Relaxed structures: Si4C3Ge

A uniaxial stress strained Si4C3Ge along [100]. Positive strain is tensile. Indices refer to the conventional cell of the ordered crystal (Cm). The atoms and the rest of the lattice relaxed, so that the only stress is the imposed one.

Si4C3Ge (Cm), -1.5% uniaxial strain along [100], relaxed in PBEsol (VASP):
{"group": "Cm", "cell": {"a": 12.133, "b": 3.201, "c": 5.758, "beta": 116.82}, "sites": [["C", "2a", 0.0623, 0.5, 0.9025], ["C", "2a", 0.3025, 0, 0.9644], ["C", "2a", 0.3234, 0.5, 0.4916], ["Ge", "2a", 0.0657, 0, 0.4012], ["Si", "2a", 0.2483, 0.5, 0.0834], ["Si", "2a", 0.2716, 0, 0.5989], ["Si", "2a", 0.4768, 0, 0.1058], ["Si", "2a", 0.4995, 0.5, 0.7022]]}

Si4C3Ge (Cm), -3% uniaxial strain along [100], relaxed in PBEsol (VASP):
{"group": "Cm", "cell": {"a": 11.948, "b": 3.214, "c": 5.746, "beta": 116.09}, "sites": [["C", "2a", 0.0624, 0.5, 0.9009], ["C", "2a", 0.3018, 0, 0.9644], ["C", "2a", 0.3235, 0.5, 0.4933], ["Ge", "2a", 0.0651, 0, 0.3971], ["Si", "2a", 0.0003, 0, 0.7027], ["Si", "2a", 0.2481, 0.5, 0.0841], ["Si", "2a", 0.2718, 0, 0.6006], ["Si", "2a", 0.477, 0, 0.1068]]}

Si4C3Ge (Cm), -4.5% uniaxial strain along [100], relaxed in PBEsol (VASP):
{"group": "Cm", "cell": {"a": 11.763, "b": 3.239, "c": 5.719, "beta": 115.29}, "sites": [["C", "2a", 0.0622, 0.5, 0.8984], ["C", "2a", 0.301, 0, 0.9652], ["C", "2a", 0.3236, 0.5, 0.4955], ["Ge", "2a", 0.0647, 0, 0.3919], ["Si", "2a", 0.0013, 0, 0.7027], ["Si", "2a", 0.2477, 0.5, 0.0852], ["Si", "2a", 0.2722, 0, 0.6023], ["Si", "2a", 0.4773, 0, 0.1088]]}

Si4C3Ge (Cm), -4.5% uniaxial strain along [100], other dimensions held, relaxed in PBEsol (VASP):
{"group": "Cm", "cell": {"a": 11.763, "b": 3.194, "c": 5.709, "beta": 116.44}, "sites": [["C", "2a", 0.1768, 0, 0.5091], ["C", "2a", 0.1994, 0.5, 0.037], ["C", "2a", 0.4371, 0, 0.098], ["Ge", "2a", 0.4357, 0.5, 0.6028], ["Si", "2a", 0.0232, 0.5, 0.8934], ["Si", "2a", 0.2276, 0.5, 0.3998], ["Si", "2a", 0.2513, 0, 0.9144], ["Si", "2a", 0.4989, 0.5, 0.2955]]}
